Crystal record: V8RuSn4Si2 (I-42m)

The starting structure is that of Nb8PdSi2Sb4 (I-42m), with Nb replaced by V, Pd replaced by Ru, and Sb replaced by Sn.

Method
VASP relaxed the atoms and the lattice in PBE, with PBE PAW potentials (Si, V_pv, Ru_pv, Sn_d), a 520 eV cutoff, Gaussian smearing of 0.1 eV and 6×6×6 k-points along the computed cell's own vectors. The spins are collinear and spin–orbit coupling is left out, so no moment has an orbital part. An atom's moment is the part within a sphere round it, so the atoms' moments needn't add up to the cell's.

Computing times, on virtual CPUs of a shared Intel Xeon server
Method | k-points | Work | Runs | Total CPU time
PBE (VASP) | 6×6×6 | 1 cell of 15 atoms, relaxed | 4 | 7.2 h
A total includes any relaxation, mostly from another method's geometry, and further runs for band edges, spin states, other properties or references, whose cells and meshes can differ.

The PBE formation energy is against the pure elements, each relaxed by the same method, and has no fitted corrections. In a test on known compounds, such values lay typically 0.05 eV per atom from measured enthalpies, and over 0.18 in one case of ten. It doesn't show whether the crystal is stable against other compounds.

Results
Net spin moment of the 15-atom cell: PBE gives 0.00 μB
Formation energy: PBE gives −0.146 eV/atom
Volume: PBE gives 15.99 Å³ per atom

In PBE the state given has no atom with a moment of 0.1 μB or more, and no gap or one of under 0.1 eV. Its spins started with sizes of 2.5 μB on V. The crystal was first relaxed from a start with parallel spins, and two other patterns of signs were then tried at that geometry. Both ended with much the same moments as the first. An order that wasn't tried may lie lower. The relaxation kept the symmetry of the atoms and their starting spins. Any distortions of under 0.02 Å were then averaged out.

Structure
The crystal is tetragonal (I-42m). Its 15-atom cell in POSCAR format:
V8RuSn4Si2
1.0
-5.0232 5.0232 2.3759
5.0232 -5.0232 2.3759
5.0232 5.0232 -2.3759
Si V Ru Sn
2 8 1 4
Direct
0 0.5 0.5
0.5 0 0.5
0.0299 0.8088 0.3736
0.4351 0.6563 0.6264
0.9701 0.3437 0.7788
0.5649 0.1912 0.2212
0.1912 0.5649 0.2212
0.3437 0.9701 0.7788
0.6563 0.4351 0.6264
0.8088 0.0299 0.3736
0.5 0.5 0
0.6431 0.946 0
0.946 0.6431 0
0.3569 0.3569 0.3028
0.054 0.054 0.6972

Spin moments in μB, in the same order of atoms:
PBE: 0.00 0.00 0.00 0.00 0.00 0.00 0.00 0.00 0.00 0.00 0.00 0.00 0.00 0.00 0.00